Relaxed structures: NbTiGe2

Films of NbTiGe2 with (010) faces were cut to different thicknesses. Each has the bulk's composition, and bare surfaces. Indices refer to the conventional cell of the ordered crystal (Cmmm). The in-plane lattice was held at the bulk's, and all atoms relaxed.

The (010) surface of NbTiGe2 (Cmmm), 4.8 Å film, relaxed in PBE (GPAW):
8
Lattice="3.6463 0 0 0 7.6618 0 0 0 15.3847" pbc="T T F"
Ge 0 1.953 6.5
Ge 0 5.709 6.5
Ti 1.823 3.831 6.643
Nb 1.823 0 6.66
Nb 0 0 8.725
Ti 0 3.831 8.741
Ge 1.823 1.953 8.884
Ge 1.823 5.709 8.884

The (010) surface of NbTiGe2 (Cmmm), 7.2 Å film, relaxed in PBE (GPAW):
12
Lattice="3.6463 0 0 0 7.6618 0 0 0 17.7693" pbc="T T F"
Ge 0 1.943 6.468
Ge 0 5.719 6.468
Nb 1.823 0 6.602
Ti 1.823 3.831 6.613
Nb 0 0 8.885
Ge 1.823 1.944 8.885
Ti 0 3.831 8.885
Ge 1.823 5.718 8.885
Nb 1.823 0 11.167
Ti 1.823 3.831 11.156
Ge 0 1.943 11.301
Ge 0 5.719 11.301

The (010) surface of NbTiGe2 (Cmmm), 9.5 Å film, relaxed in PBE (GPAW):
16
Lattice="3.6463 0 0 0 7.6618 0 0 0 20.154" pbc="T T F"
Ge 0 1.947 6.497
Ge 0 5.715 6.497
Nb 1.823 0 6.578
Ti 1.823 3.831 6.582
Nb 0 0 8.74
Ti 0 3.831 8.81
Ge 1.823 1.958 8.914
Ge 1.823 5.704 8.914
Ge 0 1.958 11.24
Ge 0 5.704 11.24
Ti 1.823 3.831 11.344
Nb 1.823 0 11.414
Nb 0 0 13.576
Ti 0 3.831 13.572
Ge 1.823 1.947 13.657
Ge 1.823 5.715 13.657
